Nd2Fe15Ga2 (R-3m)

The starting structure is Materials Project mp-1106126.

VASP relaxed the atoms and the lattice in PBE, with PBE PAW potentials (Fe_pv, Ga_d, Nd_3), a 520 eV cutoff, Gaussian smearing of 0.1 eV and 4×4×4 k-points along the computed cell's own vectors. The spins are collinear and spin–orbit coupling is left out, so no moment has an orbital part. An atom's moment is the part within a sphere round it, so the atoms' moments needn't add up to the cell's. In a test, such moments on V to Ni lay typically 0.2 to 0.4 μB from measured ordered moments.

Computing times, on virtual CPUs of a shared Intel Xeon server
Method | k-points | Work | Runs | Total CPU time
PBE (VASP) | 4×4×4 | 1 cell of 19 atoms, relaxed | 3 | 83 min
A total includes any relaxation, mostly from another method's geometry, and further runs for band edges, spin states, other properties or references, whose cells and meshes can differ.

The 4f electrons of Nd are frozen in the core, as in Nd³⁺, so no computed moment includes theirs. By Hund's rules the free ion has 3.27 μB, from spin and orbit together, and a crystal's field can lower that. The PBE formation energy is against the pure elements, each relaxed by the same method, and has no fitted corrections. In a test on known compounds, such values lay typically 0.05 eV per atom from measured enthalpies, and over 0.18 in one case of ten. It doesn't show whether the crystal is stable against other compounds.

Net spin moment of the 19-atom cell, without the 4f electrons of Nd: PBE gives 29.69 μB
Formation energy: PBE gives −0.001 eV/atom
Volume: PBE gives 13.80 Å³ per atom

In PBE the state given has parallel spins, and no gap or one of under 0.1 eV. Its spins started with sizes of 3 μB on Fe. The crystal was relaxed from a start with parallel spins. No other order was tried, so the true one is left open. The relaxation kept the symmetry of the atoms and their starting spins. Any distortions of under 0.02 Å were then averaged out.

The crystal is trigonal (R-3m). Its 19-atom cell in JSON:
{"lattice_angstrom": [[4.2498, 2.4536, 4.1898], [-4.2498, 2.4536, 4.1898], [0.0, -4.9073, 4.1898]], "species": ["Fe", "Fe", "Fe", "Fe", "Fe", "Fe", "Fe", "Fe", "Fe", "Fe", "Fe", "Fe", "Fe", "Fe", "Fe", "Ga", "Ga", "Nd", "Nd"], "fractional": [[0.0, 0.0, 0.5], [0.0, 0.5, 0.0], [0.5, 0.0, 0.0], [0.2959, 0.7041, 0.0], [0.7041, 0.0, 0.2959], [0.0, 0.2959, 0.7041], [0.2959, 0.0, 0.7041], [0.0, 0.7041, 0.2959], [0.7041, 0.2959, 0.0], [0.3397, 0.3397, 0.8416], [0.3397, 0.8416, 0.3397], [0.8416, 0.3397, 0.3397], [0.6603, 0.6603, 0.1584], [0.6603, 0.1584, 0.6603], [0.1584, 0.6603, 0.6603], [0.898, 0.898, 0.898], [0.102, 0.102, 0.102], [0.6534, 0.6534, 0.6534], [0.3466, 0.3466, 0.3466]]}

Spin moments in μB, without the 4f electrons of Nd, in the same order of atoms:
PBE: 1.82 1.82 1.82 2.28 2.28 2.28 2.28 2.28 2.28 2.05 2.05 2.05 2.05 2.05 2.05 −0.12 −0.12 −0.26 −0.26

The measured saturation moment per atom is 1.9 μB at 4 K (Girt et al., 2000; it includes the orbital moment). The measured ordered moment of Fe is 2.14 μB at 25 K (Girt et al., 2000; it includes the orbital moment).